Co2MoVP4 (P-6m2)

The starting structure is that of CoMoP2 (P6_3/mmc), with half of the Mo replaced by V in one ordered arrangement.

How was it computed?
Structure relaxed by LDA in the program GPAW. Relaxed separately: the machine-learned potential MACE-MPA-0.

Computing times, on virtual CPUs of a shared server
Method | k-points | One run
LDA (GPAW) | 14×14×4 | 3.7 min on 2 CPUs
rSCAN (VASP) | 14×14×4 | not given
MACE-MPA-0 | n/a | under 1 s on 1 CPU
One run is the wall time to compute the 8-atom cell from scratch, at fixed geometry with those k-points, plus any analysis of its bands, orbitals and charges, which differs between methods.

The density of states is a broadened average over interpolated bands, and can be 20% or more from the value at the Fermi level itself. The properties listed below are for a state with no moment on Co. The formation energy's elemental references include orthorhombic P.

Where are the atoms?
The crystal is hexagonal (P-6m2). Its primitive cell in extended XYZ format, in Å:
8
Lattice="0 2.8011 1.6172 0 -2.8011 1.6172 10.911 0 0" pbc="T T T"
P 9.33 -0.934 1.617
P 6.916 0.934 1.617
P 3.995 0.934 1.617
P 1.581 -0.934 1.617
V 5.456 0 0
Co 8.165 0 0
Co 2.746 0 0
Mo 0 0 0

What is known of its stability?
At 0 K, MACE-MPA-0 finds it unstable, with imaginary vibration in a supercell of 32 atoms (down to 88i cm⁻¹).

What does the calculation predict?
Formation energy (eV/atom): LDA gives −0.792, MACE-MPA-0 gives −0.633
Volume per atom (Å³): LDA gives 12.36, MACE-MPA-0 gives 12.61
Bulk modulus (GPa): MACE-MPA-0 gives 206
Density of states at E_F (states/eV per atom): LDA gives 0.44

It has no band gap in LDA, and the states at the Fermi level are mainly Co d and V d.